Relaxed structures: VF3

In VF3, a fraction x of the V atoms was replaced by Sc. Every composition used one cell of 8 atoms with 2 of these sites, and the atoms and the lattice relaxed.

VF3 (Pm-3m), spin-polarized, relaxed in OFR2 (VASP):
{"group": "Pm-3m", "cell": {"a": 3.836}, "sites": [["F", "3d", 0, 0, 0.5], ["V", "1a", 0, 0, 0]]}

VF3 (Pm-3m), spin-polarized, relaxed in vdW-DF-cx (SIESTA):
{"group": "Pm-3m", "cell": {"a": 3.847}, "sites": [["F", "3d", 0, 0, 0.5], ["V", "1a", 0, 0, 0]]}

ScVF6 (Fm-3m), spin-polarized, relaxed in OFR2 (VASP):
{"group": "Fm-3m", "cell": {"a": 7.863}, "sites": [["F", "24e", 0, 0, 0.2555], ["Sc", "4a", 0, 0, 0], ["V", "4b", 0, 0, 0.5]]}

ScVF6 (Fm-3m), spin-polarized, relaxed in vdW-DF-cx (SIESTA):
{"group": "Fm-3m", "cell": {"a": 7.889}, "sites": [["F", "24e", 0, 0, 0.2556], ["Sc", "4a", 0, 0, 0], ["V", "4b", 0, 0, 0.5]]}

ScF3 (Pm-3m), relaxed in HISS (our DFT code):
{"group": "Pm-3m", "cell": {"a": 4.03}, "sites": [["F", "3d", 0, 0, 0.5], ["Sc", "1a", 0, 0, 0]]}

ScF3 (Pm-3m), relaxed in vdW-DF-cx (SIESTA):
{"group": "Pm-3m", "cell": {"a": 4.036}, "sites": [["F", "3d", 0, 0, 0.5], ["Sc", "1a", 0, 0, 0]]}
